Relaxed structures: ScNiAl

In ScNiAl, one Al atom in 9 was replaced by Ga or Ge. All runs used one cell of 27 atoms, in which the atoms and the lattice relaxed.

ScNiAl (P31m), relaxed in r2SCAN+SOC:
{"group": "P31m", "cell": {"a": 6.881, "c": 3.449}, "sites": [["Al", "3c", 0, 0.7503, 0.5], ["Ni", "1a", 0, 0, 0.9997], ["Ni", "2b", "1/3", "2/3", 0.5002], ["Sc", "3c", 0, 0.4124, 0]]}

ScNiAl (P31m), relaxed in HSEsol:
{"group": "P31m", "cell": {"a": 6.899, "c": 3.357}, "sites": [["Al", "3c", 0, 0.7505, 0.4999], ["Ni", "1a", 0, 0, 0.9995], ["Ni", "2b", "1/3", "2/3", 0.5003], ["Sc", "3c", 0, 0.4137, 0.0001]]}

ScNiAl (P31m), relaxed in HSE06:
{"group": "P31m", "cell": {"a": 6.961, "c": 3.382}, "sites": [["Al", "3c", 0, 0.7504, 0.5001], ["Ni", "1a", 0, 0, 0.0004], ["Ni", "2b", "1/3", "2/3", 0.4999], ["Sc", "3c", 0, 0.4134, 0.9999]]}

Ga substituting for Al in ScNiAl (P31m), 1 in 9, relaxed in r2SCAN (doubtful: the cell's symmetry or starting geometry may have kept it from a lower structure):
27
Lattice="-3.446 -5.9469 -3.4422 -3.446 5.9469 -3.4422 6.8918 0 -3.442" pbc="T T T"
Al 0.858 -1.458 -8.562
Al -1.689 0 -8.596
Al 0.858 1.458 -8.562
Sc 2.05 -3.513 -6.885
Sc -1.415 -2.414 -6.854
Sc -4.064 0 -6.896
Sc 2.858 0 -6.868
Sc -1.415 2.414 -6.854
Sc 2.05 3.513 -6.885
Ni -0.004 0 -6.784
Ni 0.004 -3.976 -5.169
Ni -3.481 -2.01 -5.175
Ga -1.83 0 -5.164
Ni -3.481 2.01 -5.175
Ni 0.004 3.976 -5.169
Ni 3.461 -1.993 -5.144
Al 0.908 -1.529 -5.141
Al 0.908 1.529 -5.141
Ni 3.461 1.993 -5.144
Sc -1.448 -2.466 -3.468
Ni -0.036 0 -3.536
Sc -1.448 2.466 -3.468
Sc 2.868 0 -3.45
Al 0.847 -1.463 -1.786
Al 0.847 1.463 -1.786
Al -1.695 0 -1.734
Ni 0.024 0 -0.011

Ga substituting for Al in ScNiAl (P31m), 1 in 9, relaxed in PBEsol:
27
Lattice="-3.4216 -5.91 -3.4292 -3.4216 5.91 -3.4292 6.8433 0 -3.4294" pbc="T T T"
Al -1.699 0 -8.577
Al 0.861 -1.468 -8.546
Al 0.861 1.468 -8.546
Sc 2.031 -3.484 -6.859
Ni -6.822 0 -6.867
Sc -4.025 0 -6.866
Sc 2.031 3.484 -6.859
Sc -1.407 -2.399 -6.835
Ni -0.004 0 -6.795
Sc 2.836 0 -6.85
Sc -1.407 2.399 -6.835
Ni -3.449 -1.992 -5.154
Ni -3.449 1.992 -5.154
Ni 0.003 -3.946 -5.149
Ni 3.433 -1.977 -5.126
Al 0.893 -1.512 -5.127
Ga -1.803 0 -5.145
Al 0.893 1.512 -5.127
Ni 3.433 1.977 -5.126
Ni 0.003 3.946 -5.149
Sc -1.43 -2.435 -3.451
Ni -0.029 0 -3.488
Sc -1.43 2.435 -3.451
Sc 2.831 0 -3.432
Al 0.853 -1.472 -1.758
Al 0.853 1.472 -1.758
Al -1.705 0 -1.713

Ga substituting for Al in ScNiAl (P31m), 1 in 9, relaxed in r2SCAN+SOC (doubtful: this method may have relaxed the cell to another structure than the given one):
27
Lattice="-3.4164 -5.8985 -3.5018 -3.4164 5.8985 -3.5018 6.8323 0 -3.5013" pbc="T T T"
Al 0.826 -1.409 -8.651
Al -1.629 0 -8.678
Al 0.826 1.409 -8.651
Sc 2.06 -3.535 -7.006
Sc -4.094 0 -7.02
Sc 2.06 3.535 -7.006
Sc -1.395 -2.382 -6.927
Sc 2.822 0 -6.949
Sc -1.395 2.382 -6.927
Ni -0.002 0 -6.756
Ni 0.004 -3.978 -5.256
Ni -3.484 -2.015 -5.269
Ga -1.894 0 -5.253
Ni -3.484 2.015 -5.269
Ni 0.004 3.978 -5.256
Ni 3.466 -1.995 -5.233
Al 0.945 -1.583 -5.217
Al 0.945 1.583 -5.217
Ni 3.466 1.995 -5.233
Ni -0.046 0 -3.744
Sc -1.458 -2.481 -3.563
Sc -1.458 2.481 -3.563
Sc 2.892 0 -3.542
Al 0.813 -1.408 -1.888
Al 0.813 1.408 -1.888
Al -1.629 0 -1.841
Ni 0.018 0 -0.016

Ga substituting for Al in ScNiAl (P31m), 1 in 9, relaxed in HSEsol:
27
Lattice="-3.4591 -5.9583 -3.348 -3.4591 5.9583 -3.348 6.9179 0 -3.3477" pbc="T T T"
Al 0.868 -1.468 -8.354
Al -1.71 0 -8.388
Al 0.868 1.468 -8.354
Sc 2.042 -3.493 -6.697
Sc -1.43 -2.425 -6.679
Sc -4.043 0 -6.706
Sc 2.879 0 -6.688
Sc -1.43 2.425 -6.679
Sc 2.042 3.493 -6.697
Ni -0.008 0 -6.649
Ni 0.002 -3.971 -5.03
Ni -3.481 -2.002 -5.031
Ni 3.463 -1.992 -5.003
Al 0.89 -1.502 -5.003
Ga -1.803 0 -5.018
Al 5.196 0 -5.01
Al 0.89 1.502 -5.003
Ni -3.481 2.002 -5.031
Ni 3.463 1.992 -5.003
Ni 0.002 3.971 -5.03
Sc -1.447 -2.459 -3.361
Ni -0.03 0 -3.383
Sc -1.447 2.459 -3.361
Sc 2.869 0 -3.346
Al 0.864 -1.482 -1.709
Al 0.864 1.482 -1.709
Ni 0.021 0 -0.017

Ga substituting for Al in ScNiAl (P31m), 1 in 9, relaxed in HSE06:
27
Lattice="-3.4888 -6.0096 -3.3766 -3.4888 6.0096 -3.3766 6.9773 0 -3.3763" pbc="T T T"
Al -1.725 0 -8.458
Al 0.875 -1.482 -8.428
Al 0.875 1.482 -8.428
Sc 2.059 -3.526 -6.754
Sc -4.082 0 -6.764
Sc 2.059 3.526 -6.754
Sc -1.44 -2.447 -6.738
Ni -0.004 0 -6.71
Sc 2.898 0 -6.745
Sc -1.44 2.447 -6.738
Ni 0.002 -4.005 -5.071
Ni -3.513 -2.021 -5.073
Ga -1.816 0 -5.061
Al 5.24 0 -5.054
Ni -3.513 2.021 -5.073
Ni 0.002 4.005 -5.071
Ni 3.492 -2.009 -5.049
Al 0.897 -1.514 -5.046
Al 0.897 1.514 -5.046
Ni 3.492 2.009 -5.049
Sc -1.456 -2.479 -3.388
Ni -0.025 0 -3.407
Sc 2.891 0 -3.374
Sc -1.456 2.479 -3.388
Al 0.872 -1.496 -1.72
Al 0.872 1.496 -1.72
Ni 0.019 0 -0.017

Ge substituting for Al in ScNiAl (P31m), 1 in 9, relaxed in r2SCAN:
27
Lattice="-3.4374 -5.9139 -3.4638 -3.4374 5.9139 -3.4638 6.8725 0 -3.4615" pbc="T T T"
Al -1.638 0 -8.613
Al 0.837 -1.407 -8.538
Al 0.837 1.407 -8.538
Sc -4.122 0 -6.957
Sc 2.086 -3.535 -6.934
Sc -1.4 -2.365 -6.851
Sc 2.838 0 -6.86
Sc -1.4 2.365 -6.851
Sc 2.086 3.535 -6.934
Ni -0.033 0 -6.637
Ni 0.006 -3.987 -5.209
Ni -3.487 -1.996 -5.217
Ni 3.479 -1.995 -5.16
Ge -1.936 0 -5.198
Ni -3.487 1.996 -5.217
Ni 3.479 1.995 -5.16
Ni 0.006 3.987 -5.209
Al 0.967 -1.603 -5.144
Al 0.967 1.603 -5.144
Ni -0.094 0 -3.743
Sc -1.476 -2.499 -3.514
Sc 2.902 0 -3.502
Sc -1.476 2.499 -3.514
Al 0.813 -1.417 -1.894
Al 0.813 1.417 -1.894
Al -1.638 0 -1.797
Ni 0.043 0 -0.023

Ge substituting for Al in ScNiAl (P31m), 1 in 9, relaxed in PBEsol:
27
Lattice="-3.4143 -5.8814 -3.4477 -3.4143 5.8814 -3.4477 6.8264 0 -3.4454" pbc="T T T"
Al -1.648 0 -8.58
Al 0.84 -1.416 -8.509
Al 0.84 1.416 -8.509
Sc 2.069 -3.514 -6.901
Ni -6.788 0 -6.913
Sc -4.087 0 -6.922
Sc 2.069 3.514 -6.901
Sc -1.391 -2.351 -6.823
Sc 2.818 0 -6.834
Sc -1.391 2.351 -6.823
Ni -0.029 0 -6.633
Ni 0.002 -3.963 -5.184
Ni -3.459 -1.983 -5.192
Ge -1.913 0 -5.174
Ni -3.459 1.983 -5.192
Ni 0.002 3.963 -5.184
Ni 3.456 -1.982 -5.137
Al 0.954 -1.594 -5.126
Al 0.954 1.594 -5.126
Ni 3.456 1.982 -5.137
Ni -0.085 0 -3.7
Sc -1.462 -2.475 -3.497
Sc 2.869 0 -3.483
Sc -1.462 2.475 -3.497
Al 0.817 -1.423 -1.87
Al 0.817 1.423 -1.87
Al -1.645 0 -1.78

Ge substituting for Al in ScNiAl (P31m), 1 in 9, relaxed in r2SCAN+SOC:
27
Lattice="-3.4384 -5.9161 -3.4624 -3.4384 5.9161 -3.4624 6.8745 0 -3.46" pbc="T T T"
Al -1.639 0 -8.61
Al 0.838 -1.408 -8.535
Al 0.838 1.408 -8.535
Sc -4.123 0 -6.955
Sc 2.086 -3.536 -6.931
Sc 2.838 0 -6.857
Sc 2.086 3.536 -6.931
Sc -1.4 -2.366 -6.849
Sc -1.4 2.366 -6.849
Ni -0.033 0 -6.636
Ni 0.006 -3.987 -5.207
Ni -3.488 -1.996 -5.215
Ni 3.479 -1.996 -5.157
Ge -1.936 0 -5.197
Ni -3.488 1.996 -5.215
Ni 3.479 1.996 -5.157
Ni 0.006 3.987 -5.207
Al 0.967 -1.602 -5.142
Al 0.967 1.602 -5.142
Ni -0.096 0 -3.74
Sc -1.477 -2.5 -3.512
Sc 2.902 0 -3.499
Sc -1.477 2.5 -3.512
Al 0.813 -1.418 -1.893
Al 0.813 1.418 -1.893
Al -1.639 0 -1.796
Ni 0.044 0 -0.022

Ge substituting for Al in ScNiAl (P31m), 1 in 9, relaxed in HSEsol:
27
Lattice="-3.4415 -5.8895 -3.3993 -3.4415 5.8895 -3.3993 6.8795 0 -3.3958" pbc="T T T"
Al -1.648 0 -8.457
Al 0.843 -1.401 -8.379
Al 0.843 1.401 -8.379
Sc 2.079 -3.506 -6.803
Sc -4.104 0 -6.829
Sc 2.079 3.506 -6.803
Sc -1.41 -2.36 -6.731
Sc 2.856 0 -6.739
Sc -1.41 2.36 -6.731
Ni -0.042 0 -6.528
Ni 0.001 -3.958 -5.112
Ni -3.481 -1.977 -5.121
Ni 3.471 -1.982 -5.06
Ge -1.916 0 -5.103
Ni -3.481 1.977 -5.121
Ni 3.471 1.982 -5.06
Ni 0.001 3.958 -5.112
Al 0.957 -1.574 -5.048
Al 0.957 1.574 -5.048
Ni -0.1 0 -3.657
Sc -1.483 -2.491 -3.441
Sc 2.914 0 -3.429
Sc -1.483 2.491 -3.441
Al 0.82 -1.414 -1.856
Al 0.82 1.414 -1.856
Al -1.645 0 -1.759
Ni 0.044 0 -0.023

Ge substituting for Al in ScNiAl (P31m), 1 in 9, relaxed in HSE06:
27
Lattice="-3.47 -5.9401 -3.4289 -3.47 5.9401 -3.4289 6.9366 0 -3.4256" pbc="T T T"
Al 0.85 -1.41 -8.452
Al -1.66 0 -8.53
Al 0.85 1.41 -8.452
Sc 2.097 -3.539 -6.863
Sc -4.139 0 -6.888
Sc 2.097 3.539 -6.863
Sc -1.422 -2.382 -6.792
Sc 2.877 0 -6.798
Sc -1.422 2.382 -6.792
Ni -0.041 0 -6.587
Ni 0.001 -3.991 -5.156
Ni -3.511 -1.996 -5.163
Ni -3.511 1.996 -5.163
Ni 0.001 3.991 -5.156
Ni 3.498 -1.998 -5.106
Al 0.964 -1.588 -5.095
Ge -1.93 0 -5.146
Al 0.964 1.588 -5.095
Ni 3.498 1.998 -5.106
Ni -0.096 0 -3.688
Sc -1.492 -2.51 -3.47
Sc 2.935 0 -3.458
Sc -1.492 2.51 -3.47
Al 0.827 -1.424 -1.87
Al 0.827 1.424 -1.87
Al -1.657 0 -1.775
Ni 0.043 0 -0.023
